Relaxed structures: HfSn3S8

One point defect at a time was put into HfSn3S8: Sn-on-S antisite (next to 3 Sn); Sn vacancy. The perfect cell has 24 atoms. Its lattice was held, and the atoms relaxed.

A neutral Sn-on-S antisite (next to 3 Sn) in HfSn3S8 (R-3m), 24-atom cell, relaxed in r2SCAN (VASP):
24
Lattice="-7.3811 0 0 3.6905 -6.3922 0 -3.6905 -2.1307 11.9931" pbc="T T T"
Sn -0.003 -4.239 0.009
Hf -0.003 -0.213 0.276
S -3.693 -4.417 1.261
S -5.638 -1.337 1.59
S -1.748 -1.337 1.59
Sn -1.724 -5.194 2.973
Sn 1.719 -5.194 2.973
Sn -7.384 -1.801 3.396
S -3.693 -6.028 4.504
S -5.625 -3.088 4.641
S -1.761 -3.088 4.641
S -0.003 -6.344 4.74
Hf -0.003 -4.313 5.973
S -7.384 -2.163 7.544
S -5.56 -5.301 7.551
S -1.826 -5.301 7.551
S -3.693 -2.102 7.617
Sn -7.384 -6.356 8.986
Sn -9.157 -3.223 8.951
Sn -5.611 -3.223 8.951
S -7.384 -4.327 10.503
S -3.693 -4.212 10.462
S -5.625 -7.624 10.581
S -1.762 -7.624 10.581

A neutral Sn-on-S antisite (next to 3 Sn) in HfSn3S8 (R-3m), 24-atom cell, relaxed in PBEsol (VASP):
24
Lattice="-7.3274 0 0 3.6637 -6.3457 0 -3.6637 -2.1152 11.852" pbc="T T T"
Sn -0.003 -4.107 0.1
Hf -0.003 -0.209 0.259
S -3.667 -4.359 1.246
S -5.582 -1.368 1.545
S -1.751 -1.368 1.545
Sn -1.712 -5.195 2.932
Sn 1.707 -5.195 2.932
Sn -7.33 -1.824 3.351
S -3.667 -6.006 4.48
S -5.563 -3.107 4.588
S -1.77 -3.107 4.588
S -0.003 -6.365 4.674
Hf -0.003 -4.33 5.914
S -7.33 -2.121 7.385
S -5.499 -5.263 7.452
S -1.835 -5.263 7.452
S -3.667 -2.043 7.484
Sn -9.085 -3.16 8.826
Sn -5.576 -3.16 8.826
Sn -7.33 -6.29 8.917
S -3.667 -4.156 10.321
S -7.33 -4.253 10.411
S -5.566 -7.544 10.498
S -1.767 -7.544 10.498

A neutral Sn vacancy in HfSn3S8 (R-3m), 24-atom cell, relaxed in r2SCAN (VASP):
{"group": "C2/m", "cell": {"a": 12.784, "b": 7.381, "c": 12.728, "beta": 109.56}, "sites": [["Hf", "4i", 0.2169, 0.5, 0.7425], ["S", "4i", 0.1121, 0.5, 0.8737], ["S", "4i", 0.1245, 0.5, 0.3785], ["S", "4i", 0.1418, 0, 0.3747], ["S", "4i", 0.1843, 0, 0.8647], ["S", "8j", 0.1152, 0.1405, 0.1121], ["S", "8j", 0.1213, 0.2449, 0.622], ["Sn", "2d", 0, 0.5, 0.5], ["Sn", "4e", 0.25, 0.25, 0], ["Sn", "4f", 0.25, 0.25, 0.5]]}

A neutral Sn vacancy in HfSn3S8 (R-3m), 24-atom cell, relaxed in PBEsol (VASP):
{"group": "C2/m", "cell": {"a": 12.691, "b": 7.327, "c": 12.584, "beta": 109.64}, "sites": [["Hf", "4i", 0.2149, 0, 0.2428], ["S", "4i", 0.1095, 0, 0.3742], ["S", "4i", 0.1232, 0, 0.876], ["S", "4i", 0.1413, 0.5, 0.8719], ["S", "4i", 0.1837, 0.5, 0.3614], ["S", "8j", 0.1143, 0.3587, 0.6121], ["S", "8j", 0.1209, 0.2593, 0.1236], ["Sn", "2a", 0, 0, 0], ["Sn", "4e", 0.25, 0.25, 0], ["Sn", "4f", 0.25, 0.25, 0.5]]}
